Relaxed structures: La4RuZn3

In La4RuZn3, a fraction x of the Ru atoms was replaced by Ir. Every composition used one cell of 16 atoms with 2 of these sites, and the atoms and the lattice relaxed.

La4RuZn3 (Fmmm), relaxed in r2SCAN (VASP) (doubtful: the differences between the cells may be largely numerical noise or rounding):
{"group": "Fmmm", "cell": {"a": 7.364, "b": 7.371, "c": 14.898}, "sites": [["La", "16j", 0.25, 0.25, 0.119], ["Ru", "4a", 0, 0, 0], ["Zn", "4b", 0, 0, 0.5], ["Zn", "8i", 0, 0, 0.2545]]}

La4RuZn3 (Fmmm), relaxed in PBEsol (Quantum ESPRESSO):
{"group": "Fmmm", "cell": {"a": 7.252, "b": 7.256, "c": 14.658}, "sites": [["La", "16j", 0.25, 0.25, 0.1194], ["Ru", "4a", 0, 0, 0], ["Zn", "4b", 0, 0, 0.5], ["Zn", "8i", 0, 0, 0.2539]]}

La8IrRuZn6 (Cmmm), relaxed in PBEsol (Quantum ESPRESSO):
{"group": "Cmmm", "cell": {"a": 7.256, "b": 14.679, "c": 7.261}, "sites": [["Ir", "2a", 0, 0, 0], ["La", "16r", 0.2499, 0.1198, 0.2504], ["Ru", "2c", 0, 0.5, 0.5], ["Zn", "2b", 0, 0.5, 0], ["Zn", "2d", 0, 0, 0.5], ["Zn", "4i", 0, 0.2549, 0], ["Zn", "4j", 0, 0.247, 0.5]]}

La4IrZn3 (Fmmm), relaxed in r2SCAN (VASP) (doubtful: the differences between the cells may be largely numerical noise or rounding):
{"group": "Fmmm", "cell": {"a": 7.378, "b": 7.379, "c": 14.918}, "sites": [["Ir", "4a", 0, 0, 0], ["La", "16j", 0.25, 0.25, 0.1195], ["Zn", "4b", 0, 0, 0.5], ["Zn", "8i", 0, 0, 0.2532]]}

La4IrZn3 (Fmmm), relaxed in PBEsol (Quantum ESPRESSO):
{"group": "Fmmm", "cell": {"a": 7.262, "b": 7.267, "c": 14.702}, "sites": [["Ir", "4a", 0, 0, 0], ["La", "16j", 0.25, 0.25, 0.1198], ["Zn", "4b", 0, 0, 0.5], ["Zn", "8i", 0, 0, 0.2532]]}
